Relaxed structures: Sc2ZnGa

The outermost plane of Ga on both faces of a (110) film of Sc2ZnGa was replaced by Al, In or Au. The film has 16 atoms in its cell. They relaxed, at the in-plane lattice that an earlier step gave it.

A (110) film of Sc2ZnGa, about 9 Å thick, relaxed in PBEsol (our DFT code):
16
Lattice="4.6684 0 0 0 6.6021 0 0 0 20.0042" pbc="T T F"
Sc 0 1.646 6.423
Sc 0 4.956 6.423
Ga 2.334 0 6.556
Zn 2.334 3.301 6.596
Zn 0 0 8.745
Ga 0 3.301 8.745
Sc 2.334 1.654 8.923
Sc 2.334 4.948 8.923
Sc 0 1.647 11.082
Sc 0 4.955 11.082
Ga 2.334 0 11.259
Zn 2.334 3.301 11.259
Zn 0 0 13.409
Ga 0 3.301 13.448
Sc 2.334 1.655 13.581
Sc 2.334 4.947 13.581

A (110) film of Sc2ZnGa, about 9 Å thick, relaxed in GAM (VASP):
16
Lattice="4.6684 0 0 0 6.6021 0 0 0 20.0042" pbc="T T F"
Ga 2.334 0 6.388
Sc 0 1.637 6.371
Sc 0 4.965 6.371
Zn 2.334 3.301 6.465
Ga 0 3.301 8.741
Zn 0 0 8.751
Sc 2.334 1.648 8.861
Sc 2.334 4.954 8.861
Sc 0 1.653 11.143
Sc 0 4.949 11.143
Ga 2.334 0 11.263
Zn 2.334 3.301 11.253
Zn 0 0 13.539
Sc 2.334 1.664 13.634
Ga 0 3.301 13.617
Sc 2.334 4.939 13.634

A (110) film of Sc2ZnGa, about 9 Å thick, relaxed in r2SCAN (our DFT code):
16
Lattice="4.6684 0 0 0 6.6021 0 0 0 20.0042" pbc="T T F"
Sc 0 1.653 6.342
Sc 0 4.949 6.342
Ga 2.334 0 6.541
Zn 2.334 3.301 6.547
Zn 0 0 8.691
Ga 0 3.301 8.698
Sc 2.334 1.657 8.925
Sc 2.334 4.945 8.925
Sc 0 1.644 11.079
Sc 0 4.958 11.079
Ga 2.334 0 11.306
Zn 2.334 3.301 11.313
Zn 0 0 13.457
Ga 0 3.301 13.463
Sc 2.334 1.648 13.662
Sc 2.334 4.954 13.662

A (110) film of Sc2ZnGa, about 9 Å thick, with Al for the outermost Ga, relaxed in PBEsol (our DFT code):
16
Lattice="4.6684 0 0 0 6.6021 0 0 0 20.1579" pbc="T T F"
Sc 0 1.678 6.455
Sc 0 4.924 6.455
Al 2.334 0 6.61
Zn 2.334 3.301 6.71
Zn 0 0 8.722
Ga 0 3.301 8.793
Sc 2.334 1.657 9.033
Sc 2.334 4.945 9.033
Sc 0 1.644 11.125
Sc 0 4.959 11.125
Ga 2.334 0 11.365
Zn 2.334 3.301 11.435
Zn 0 0 13.448
Al 0 3.301 13.548
Sc 2.334 1.623 13.703
Sc 2.334 4.979 13.703

A (110) film of Sc2ZnGa, about 9 Å thick, with Al for the outermost Ga, relaxed in GAM (VASP):
16
Lattice="4.6684 0 0 0 6.6021 0 0 0 20.1579" pbc="T T F"
Sc 0 1.645 6.322
Sc 0 4.957 6.322
Al 2.334 0 6.627
Zn 2.334 3.301 6.605
Zn 0 0 8.672
Ga 0 3.301 8.693
Sc 2.334 1.654 9.015
Sc 2.334 4.948 9.015
Sc 0 1.647 11.143
Sc 0 4.956 11.143
Ga 2.334 0 11.464
Zn 2.334 3.301 11.486
Al 0 3.301 13.531
Zn 0 0 13.553
Sc 2.334 1.656 13.836
Sc 2.334 4.946 13.836

A (110) film of Sc2ZnGa, about 9 Å thick, with Al for the outermost Ga, relaxed in r2SCAN (our DFT code):
16
Lattice="4.6684 0 0 0 6.6021 0 0 0 20.1579" pbc="T T F"
Sc 0 1.683 6.342
Sc 0 4.919 6.342
Al 2.334 0 6.624
Zn 2.334 3.301 6.671
Zn 0 0 8.635
Ga 0 3.301 8.71
Sc 2.334 1.659 9.048
Sc 2.334 4.943 9.048
Sc 0 1.642 11.11
Sc 0 4.96 11.11
Ga 2.334 0 11.447
Zn 2.334 3.301 11.523
Zn 0 0 13.487
Al 0 3.301 13.534
Sc 2.334 1.618 13.815
Sc 2.334 4.984 13.815

A (110) film of Sc2ZnGa, about 9 Å thick, with In for the outermost Ga, relaxed in PBEsol (our DFT code):
16
Lattice="4.6684 0 0 0 6.6021 0 0 0 20.1579" pbc="T T F"
In 2.334 0 6.478
Sc 0 1.728 6.462
Sc 0 4.874 6.462
Zn 2.334 3.301 6.672
Zn 0 0 8.746
Ga 0 3.301 8.824
Sc 2.334 1.669 9.03
Sc 2.334 4.933 9.03
Sc 0 1.632 11.128
Sc 0 4.971 11.128
Ga 2.334 0 11.334
Zn 2.334 3.301 11.412
Zn 0 0 13.486
Sc 2.334 1.573 13.696
In 0 3.301 13.68
Sc 2.334 5.029 13.696

A (110) film of Sc2ZnGa, about 9 Å thick, with In for the outermost Ga, relaxed in r2SCAN (our DFT code):
16
Lattice="4.6684 0 0 0 6.6021 0 0 0 20.1579" pbc="T T F"
Sc 0 1.732 6.356
Sc 0 4.87 6.356
In 2.334 0 6.483
Zn 2.334 3.301 6.634
Zn 0 0 8.677
Ga 0 3.301 8.753
Sc 2.334 1.671 9.044
Sc 2.334 4.932 9.044
Sc 0 1.631 11.114
Sc 0 4.972 11.114
Ga 2.334 0 11.405
Zn 2.334 3.301 11.481
Zn 0 0 13.524
In 0 3.301 13.675
Sc 2.334 1.569 13.802
Sc 2.334 5.033 13.802

A (110) film of Sc2ZnGa, about 9 Å thick, with Au for the outermost Ga, relaxed in PBEsol (our DFT code):
16
Lattice="4.6684 0 0 0 6.6021 0 0 0 20.1579" pbc="T T F"
Sc 0 1.618 6.514
Sc 0 4.984 6.514
Zn 2.334 3.301 6.629
Au 2.334 0 6.799
Zn 0 0 8.824
Ga 0 3.301 8.845
Sc 2.334 1.658 8.966
Sc 2.334 4.944 8.966
Sc 0 1.643 11.192
Sc 0 4.959 11.192
Ga 2.334 0 11.313
Zn 2.334 3.301 11.334
Au 0 3.301 13.359
Zn 0 0 13.528
Sc 2.334 1.683 13.644
Sc 2.334 4.919 13.644

A (110) film of Sc2ZnGa, about 9 Å thick, with Au for the outermost Ga, relaxed in GAM (VASP):
16
Lattice="4.6684 0 0 0 6.6021 0 0 0 20.1579" pbc="T T F"
Sc 0 1.646 6.464
Zn 2.334 3.301 6.462
Sc 0 4.956 6.464
Au 2.334 0 6.561
Zn 0 0 8.858
Sc 2.334 1.656 8.899
Ga 0 3.301 8.861
Sc 2.334 4.946 8.899
Ga 2.334 0 11.297
Sc 0 1.645 11.258
Zn 2.334 3.301 11.3
Sc 0 4.957 11.258
Au 0 3.301 13.597
Zn 0 0 13.696
Sc 2.334 1.655 13.694
Sc 2.334 4.947 13.694

A (110) film of Sc2ZnGa, about 9 Å thick, with Au for the outermost Ga, relaxed in r2SCAN (our DFT code):
16
Lattice="4.6684 0 0 0 6.6021 0 0 0 20.1579" pbc="T T F"
Sc 0 1.625 6.461
Sc 0 4.977 6.461
Zn 2.334 3.301 6.561
Au 2.334 0 6.758
Zn 0 0 8.8
Ga 0 3.301 8.833
Sc 2.334 1.658 8.949
Sc 2.334 4.944 8.949
Sc 0 1.643 11.209
Sc 0 4.959 11.209
Ga 2.334 0 11.325
Zn 2.334 3.301 11.357
Au 0 3.301 13.4
Zn 0 0 13.597
Sc 2.334 1.676 13.697
Sc 2.334 4.926 13.697
